Relaxed structures: PdCu4Ni2

In PdCu4Ni2, a fraction x of the Cu atoms was replaced by Fe. Every composition used one cell of 7 atoms with 4 of these sites, and the atoms and the lattice relaxed.

PdFeCu3Ni2 (P1), spin-polarized, relaxed in PBEsol:
7
Lattice="3.3577 1.9515 2.0724 -3.3746 1.9465 2.104 -0.0126 -3.8541 2.0471" pbc="T T T"
Cu 0.485 -2.476 3.037
Cu -1.937 -1.651 3.13
Ni 2.407 -0.813 3.101
Pd -0.01 0.018 3.115
Ni -2.443 0.856 3.089
Cu 1.91 1.707 3.095
Fe -0.515 2.513 3.214

PdFe2Cu2Ni2 (P-1), spin-polarized, relaxed in PBEsol:
{"group": "P-1", "cell": {"a": 4.342, "b": 4.417, "c": 4.435, "alpha": 98.98, "beta": 98.73, "gamma": 100.7}, "sites": [["Cu", "2i", 0.2079, 0.9257, 0.3592], ["Fe", "2i", 0.0809, 0.6557, 0.8087], ["Ni", "2i", 0.3526, 0.2097, 0.9324], ["Pd", "1h", 0.5, 0.5, 0.5]]}

PdFe3CuNi2 (P1), spin-polarized, relaxed in PBEsol:
7
Lattice="3.3491 1.9494 2.0764 -3.3384 1.9431 2.0648 0 -3.9008 2.0782" pbc="T T T"
Fe 0.521 -2.522 3.058
Fe -1.923 -1.673 3.113
Pd 0.009 -0.01 3.104
Ni -2.397 0.834 3.072
Cu 1.912 1.703 3.089
Ni 2.427 -0.846 3.154
Fe -0.511 2.485 3.179

PdFe4Ni2 (P-1), spin-polarized, relaxed in PBEsol:
{"group": "P-1", "cell": {"a": 4.348, "b": 4.393, "c": 4.451, "alpha": 98.88, "beta": 99.52, "gamma": 99.27}, "sites": [["Fe", "2i", 0.202, 0.3601, 0.9191], ["Fe", "2i", 0.3524, 0.9341, 0.2071], ["Ni", "2i", 0.0765, 0.7986, 0.6493], ["Pd", "1h", 0.5, 0.5, 0.5]]}
